Computed properties of Ti2VMo3N6 (P3m1)

The starting structure is that of TiN (Fm-3m), with 1/2 of the Ti replaced by Mo and 1/6 of the Ti replaced by V in one ordered arrangement.

Method
LDA: plane-wave DFT, gave the structure
PET-OMat-S: machine-learned potential, relaxed for itself

Computing times, on virtual CPUs of a shared Intel Xeon (Granite Rapids) server
Method | k-points | One run
LDA | 13×13×2 | 74 s on 1 CPU
r2SCAN | 13×13×2 | 54 s on 1 CPU
PET-OMat-S | n/a | under 1 s on 1 CPU
One run is the wall time to compute the 12-atom cell from scratch, at fixed geometry with those k-points, plus any analysis of its bands, orbitals and charges, which differs between methods.

A machine-learned potential finds that this structure, once disturbed, distorts and gains at least 70 meV per atom. The density of states is a broadened average over interpolated bands, and can be 20% or more from the value at the Fermi level itself.

Structure
The crystal is trigonal (P3m1). Its primitive cell in POSCAR format:
Ti2VMo3N6
1.0
2.8941 0 0
-1.4471 2.5064 0
0 0 15.2694
N Ti V Mo
6 2 1 3
Direct
0.6667 0.3333 0.0719
0 0 0.2484
0.3333 0.6667 0.4263
0.6667 0.3333 0.5858
0 0 0.746
0.3333 0.6667 0.922
0 0 0.5074
0.3333 0.6667 0.6645
0 0 0.9959
0.3333 0.6667 0.1584
0.6667 0.3333 0.3413
0.6667 0.3333 0.8321

Stability
At 0 K, PET-OMat-S finds it unstable, with imaginary vibration in a supercell of 48 atoms (down to 233i cm⁻¹).

Properties
Formation energy (eV/atom): LDA gives −1.190, PET-OMat-S gives −0.860
Volume per atom (Å³): LDA gives 9.23, PET-OMat-S gives 9.77
Bulk modulus (GPa): PET-OMat-S gives 269
Density of states within 0.4 eV of E_F (states/eV per atom): LDA gives 0.62

It has no band gap in LDA, and the states at the Fermi level are mainly Mo d and V d.